Relaxed structures: NbMoSe3Te

One point defect at a time was put into NbMoSe3Te: Mo-on-Nb antisite; Nb interstitial; Mo interstitial. The perfect cell has 24 atoms. Its lattice was held, and the atoms relaxed.

NbMoSe3Te (P3m1), relaxed in r2SCAN+rVV10 (VASP):
{"group": "P3m1", "cell": {"a": 3.444, "c": 13.231}, "sites": [["Mo", "1a", 0, 0, 0.0104], ["Nb", "1a", 0, 0, 0.4818], ["Se", "1b", "1/3", "2/3", 0.3586], ["Se", "1c", "2/3", "1/3", 0.1321], ["Se", "1c", "2/3", "1/3", 0.8881], ["Te", "1b", "1/3", "2/3", 0.6289]]}

NbMoSe3Te (P3m1), relaxed in rev-vdW-DF2 (Quantum ESPRESSO):
{"group": "P3m1", "cell": {"a": 3.437, "c": 13.153}, "sites": [["Mo", "1a", 0, 0, 0.9896], ["Nb", "1a", 0, 0, 0.5183], ["Se", "1b", "1/3", "2/3", 0.6436], ["Se", "1c", "2/3", "1/3", 0.1137], ["Se", "1c", "2/3", "1/3", 0.8662], ["Te", "1b", "1/3", "2/3", 0.3686]]}

A neutral Mo-on-Nb antisite in NbMoSe3Te (P3m1), 24-atom cell, relaxed in r2SCAN+rVV10 (VASP):
{"group": "P3m1", "cell": {"a": 6.889, "c": 13.231}, "sites": [["Mo", "1a", 0, 0, 0.0107], ["Mo", "1a", 0, 0, 0.4822], ["Mo", "3d", 0.0001, 0.5, 0.0107], ["Nb", "3d", 0.5089, 0.0178, 0.4813], ["Se", "1b", "1/3", "2/3", 0.1326], ["Se", "1b", "1/3", "2/3", 0.8883], ["Se", "1c", "2/3", "1/3", 0.3508], ["Se", "3d", 0.1663, 0.3327, 0.3626], ["Se", "3d", 0.3329, 0.1665, 0.1324], ["Se", "3d", 0.3332, 0.1666, 0.8885], ["Te", "1c", "2/3", "1/3", 0.6363], ["Te", "3d", 0.1651, 0.3301, 0.6242]]}

A neutral Mo-on-Nb antisite in NbMoSe3Te (P3m1), 24-atom cell, relaxed in rev-vdW-DF2 (Quantum ESPRESSO):
{"group": "P3m1", "cell": {"a": 6.874, "c": 13.153}, "sites": [["Mo", "1a", 0, 0, 0.0107], ["Mo", "1a", 0, 0, 0.4821], ["Mo", "3d", 0.0001, 0.5001, 0.0107], ["Nb", "3d", 0.5084, 0.0168, 0.4811], ["Se", "1b", "1/3", "2/3", 0.1343], ["Se", "1b", "1/3", "2/3", 0.8865], ["Se", "1c", "2/3", "1/3", 0.3488], ["Se", "3d", 0.1663, 0.3326, 0.3604], ["Se", "3d", 0.333, 0.1665, 0.1341], ["Se", "3d", 0.3331, 0.1666, 0.8868], ["Te", "1c", "2/3", "1/3", 0.6388], ["Te", "3d", 0.1652, 0.3303, 0.6266]]}

A neutral Nb interstitial in NbMoSe3Te (P3m1), 24-atom cell, relaxed in r2SCAN+rVV10 (VASP):
{"group": "P3m1", "cell": {"a": 6.889, "c": 13.231}, "sites": [["Mo", "1c", "2/3", "1/3", 0.0093], ["Mo", "3d", 0.1631, 0.3261, 0.0102], ["Nb", "1c", "2/3", "1/3", 0.4822], ["Nb", "1c", "2/3", "1/3", 0.7636], ["Nb", "3d", 0.1701, 0.3402, 0.4823], ["Se", "1a", 0, 0, 0.1347], ["Se", "1a", 0, 0, 0.887], ["Se", "1b", "1/3", "2/3", 0.3552], ["Se", "3d", 0.0036, 0.5018, 0.888], ["Se", "3d", 0.3342, 0.1671, 0.3588], ["Se", "3d", 0.5003, 0.0006, 0.1311], ["Te", "1b", "1/3", "2/3", 0.6304], ["Te", "3d", 0.3265, 0.1633, 0.6284]]}

A neutral Nb interstitial in NbMoSe3Te (P3m1), 24-atom cell, relaxed in rev-vdW-DF2 (Quantum ESPRESSO):
{"group": "P3m1", "cell": {"a": 6.874, "c": 13.153}, "sites": [["Mo", "1c", "2/3", "1/3", 0.0106], ["Mo", "3d", 0.1628, 0.3256, 0.0124], ["Nb", "1c", "2/3", "1/3", 0.4802], ["Nb", "1c", "2/3", "1/3", 0.7651], ["Nb", "3d", 0.1705, 0.3411, 0.4799], ["Se", "1a", 0, 0, 0.1388], ["Se", "1a", 0, 0, 0.8867], ["Se", "1b", "1/3", "2/3", 0.3506], ["Se", "3d", 0.0058, 0.5029, 0.8883], ["Se", "3d", 0.3345, 0.1672, 0.3549], ["Se", "3d", 0.5006, 0.0011, 0.1348], ["Te", "1b", "1/3", "2/3", 0.6313], ["Te", "3d", 0.3253, 0.1627, 0.6283]]}

A neutral Mo interstitial in NbMoSe3Te (P3m1), 24-atom cell, relaxed in r2SCAN+rVV10 (VASP):
{"group": "P3m1", "cell": {"a": 6.889, "c": 13.231}, "sites": [["Mo", "1c", "2/3", "1/3", 0.0041], ["Mo", "1c", "2/3", "1/3", 0.7648], ["Mo", "3d", 0.1625, 0.325, 0.0044], ["Nb", "1c", "2/3", "1/3", 0.4866], ["Nb", "3d", 0.1777, 0.3554, 0.4884], ["Se", "1a", 0, 0, 0.1293], ["Se", "1a", 0, 0, 0.8809], ["Se", "1b", "1/3", "2/3", 0.3557], ["Se", "3d", 0.0011, 0.5005, 0.8827], ["Se", "3d", 0.3304, 0.1652, 0.3662], ["Se", "3d", 0.5, 0.0001, 0.1258], ["Te", "1b", "1/3", "2/3", 0.6424], ["Te", "3d", 0.3291, 0.1645, 0.6308]]}

A neutral Mo interstitial in NbMoSe3Te (P3m1), 24-atom cell, relaxed in rev-vdW-DF2 (Quantum ESPRESSO):
{"group": "P3m1", "cell": {"a": 6.874, "c": 13.153}, "sites": [["Mo", "1c", "2/3", "1/3", 0.0047], ["Mo", "1c", "2/3", "1/3", 0.7671], ["Mo", "3d", 0.1616, 0.3233, 0.0071], ["Nb", "1c", "2/3", "1/3", 0.4842], ["Nb", "3d", 0.1731, 0.3462, 0.4857], ["Se", "1a", 0, 0, 0.1343], ["Se", "1a", 0, 0, 0.881], ["Se", "1b", "1/3", "2/3", 0.3542], ["Se", "3d", 0.0049, 0.5024, 0.8831], ["Se", "3d", 0.3326, 0.1663, 0.3604], ["Se", "3d", 0.5007, 0.0014, 0.1295], ["Te", "1b", "1/3", "2/3", 0.6391], ["Te", "3d", 0.3275, 0.1637, 0.6322]]}
